Relaxed structures: PS3F

In PS3F, every P atom was replaced by N, As or Sb. Each began in the structure of PS3F, and the atoms and the lattice relaxed within its symmetry.

NS3F (Pc), relaxed in rev-vdW-DF2 (Quantum ESPRESSO):
{"group": "Pc", "cell": {"a": 5.297, "b": 6.271, "c": 7.758, "beta": 129.0}, "sites": [["F", "2a", 0.3577, 0.3039, 0.8688], ["N", "2a", 0.0004, 0.1581, 0.975], ["S", "2a", 0.0129, 0.3327, 0.841], ["S", "2a", 0.6849, 0.2308, 0.469], ["S", "2a", 0.9708, 0.1091, 0.4102]]}

NS3F (Pc), relaxed in r2SCAN+D3(BJ) (VASP):
{"group": "Pc", "cell": {"a": 5.295, "b": 6.154, "c": 7.818, "beta": 130.06}, "sites": [["F", "2a", 0.3583, 0.2961, 0.8755], ["N", "2a", 0.9918, 0.1608, 0.9671], ["S", "2a", 0.0137, 0.3323, 0.8377], ["S", "2a", 0.6903, 0.233, 0.4701], ["S", "2a", 0.9725, 0.1092, 0.4136]]}

AsS3F (Pc), relaxed in rev-vdW-DF2 (Quantum ESPRESSO) (doubtful: it relaxed to a cell whose proportions differ from the given one's by over 8%):
{"group": "Pc", "cell": {"a": 5.506, "b": 6.499, "c": 7.517, "beta": 121.02}, "sites": [["As", "2a", 0.015, 0.1828, 0.5008], ["F", "2a", 0.7006, 0.2274, 0.5137], ["S", "2a", 0.0789, 0.1776, 0.0777], ["S", "2a", 0.3349, 0.3842, 0.7057], ["S", "2a", 0.7694, 0.2389, 0.138]]}

AsS3F (Pc), relaxed in r2SCAN+D3(BJ) (VASP):
{"group": "Pc", "cell": {"a": 5.597, "b": 6.523, "c": 7.358, "beta": 119.84}, "sites": [["As", "2a", 0.0092, 0.1875, 0.5024], ["F", "2a", 0.7125, 0.236, 0.5186], ["S", "2a", 0.0739, 0.1581, 0.0793], ["S", "2a", 0.3251, 0.3778, 0.6888], ["S", "2a", 0.7779, 0.2274, 0.1469]]}

AsS3F (Pc), held on the lattice of PS3F, relaxed in HSE06+D3 (VASP):
{"group": "Pc", "cell": {"a": 5.958, "b": 6.546, "c": 7.054, "beta": 119.39}, "sites": [["As", "2a", 0.001, 0.1958, 0.5025], ["F", "2a", 0.7347, 0.248, 0.5345], ["S", "2a", 0.0741, 0.1402, 0.0872], ["S", "2a", 0.3059, 0.3815, 0.6737], ["S", "2a", 0.7829, 0.2219, 0.1381]]}

AsS3F (Pc), held on the lattice of PS3F, relaxed in rev-vdW-DF2 (Quantum ESPRESSO):
{"group": "Pc", "cell": {"a": 5.765, "b": 6.449, "c": 6.99, "beta": 119.5}, "sites": [["As", "2a", 0.0052, 0.1988, 0.5032], ["F", "2a", 0.718, 0.2442, 0.5364], ["S", "2a", 0.0854, 0.1598, 0.0797], ["S", "2a", 0.3167, 0.402, 0.6933], ["S", "2a", 0.7732, 0.2393, 0.1234]]}

AsS3F (Pc), held on the lattice of PS3F, relaxed in r2SCAN+D3(BJ) (VASP):
{"group": "Pc", "cell": {"a": 5.735, "b": 6.414, "c": 6.948, "beta": 119.37}, "sites": [["As", "2a", 0.0029, 0.2015, 0.5038], ["F", "2a", 0.7227, 0.2497, 0.535], ["S", "2a", 0.0818, 0.1459, 0.083], ["S", "2a", 0.3151, 0.396, 0.6827], ["S", "2a", 0.7761, 0.2312, 0.1315]]}
